Computed properties of Cd2ICl3 (Cm)

This crystal was derived from CaI2 (C2/m) by replacing 75% of the I by Cl in an ordered pattern, then replacing Ca by Cd.

Method
Our DFT code relaxed the cell in r2SCAN+rVV10, with our DFT code's soft PAW datasets, plane waves to 500 eV, Gaussian smearing of 0.02 eV. That geometry also served for G0W0@PBEsol (VASP). A copy was also relaxed with rVV10 (our DFT code).

Computing times, on virtual CPUs of a shared AMD EPYC server
Method | k-points | One run
r2SCAN+rVV10 (our DFT code) | 6×4×6 | 1.9 min on 2 CPUs
rVV10 (our DFT code) | 6×4×6 | 2.4 min on 1 CPU
r2SCAN (our DFT code) | 6×4×6 | 91 s on 2 CPUs
DD-r2SCANH (VASP) | 4×2×4 | not given
HSE06 (VASP) | 4×3×4 | not given
G0W0@PBEsol (VASP) | 3×2×3 | not given
One run is the wall time to compute the 12-atom cell from scratch, at fixed geometry with those k-points, plus any analysis of its bands, orbitals and charges, which differs between methods. One run of DD-r2SCANH (VASP) leaves out the run for its permittivity. Semilocal runs correct the energies, forces and stresses of HSE06 (VASP) for a coarse k-mesh, and a single run's time leaves them out.

The G0W0@PBEsol gap is rough, as its basis and k-mesh aren't fully converged. Spin-orbit coupling is left out of the properties listed below, though the crystal holds I. The formation energy's elemental references include the I2 molecule.

Structure
data_Cd2ICl3
_symmetry_space_group_name_H-M 'Cm'
_symmetry_Int_Tables_number 8
_cell_length_a 25.264
_cell_length_b 3.972
_cell_length_c 6.759
_cell_angle_alpha 90
_cell_angle_beta 95.59
_cell_angle_gamma 90
loop_
_atom_site_label
_atom_site_fract_x
_atom_site_fract_y
_atom_site_fract_z
Cd1 0.003 0 0.9986
Cd2 0.5018 0 0.5035
Cd3 0.2527 0 0.7523
Cd4 0.7533 0 0.2497
Cl1 0.1977 0 0.0656
I1 0.6804 0 0.5558
Cl2 0.3093 0 0.4406
Cl3 0.8083 0 0.9359
I2 0.4302 0 0.1414
Cl4 0.9468 0 0.6476
Cl5 0.0578 0 0.3538
Cl6 0.5587 0 0.8551

Stability
At 0 K, r2SCAN+rVV10 finds no imaginary vibration at the zone centre.

Properties
Band gap (eV): r2SCAN+rVV10 gives 2.77, G0W0@PBEsol gives 3.78, rVV10 gives 1.89
Formation energy (eV/atom): r2SCAN+rVV10 gives −1.295, rVV10 gives −1.172
Volume per atom (Å³): r2SCAN+rVV10 gives 28.13, rVV10 gives 28.61
Bulk modulus (GPa): rVV10 gives 21

In r2SCAN+rVV10 the gap is nearly direct; the valence edge is mainly I p; the conduction edge is mainly Cd s.